Relaxed structures: LaCo2

The amount of Rh in LaCo2 was varied, by putting it in place of one Co atom in cells of 24 and 6 atoms. In each cell the atoms and the lattice relaxed.

Rh substituting for Co in LaCo2 (Fd-3m), 6.25% Rh, spin-polarized, relaxed in PBEsol:
{"group": "R-3m", "cell": {"a": 10.072, "c": 12.631}, "sites": [["Co", "9d", 0, 0.5, 0.5], ["Co", "18f", 0, 0.2499, 0], ["Co", "18h", 0.0845, 0.169, 0.6713], ["La", "6c", 0, 0, 0.1226], ["La", "18h", 0.0022, 0.5011, 0.8761], ["Rh", "3b", 0, 0, 0.5]]}

Rh substituting for Co in LaCo2 (Fd-3m), 25% Rh, spin-polarized, relaxed in PBEsol:
{"group": "R-3m", "cell": {"a": 5.025, "c": 13.28}, "sites": [["Co", "9e", 0, 0.5, 0], ["La", "6c", 0, 0, 0.1203], ["Rh", "3b", 0, 0, 0.5]]}
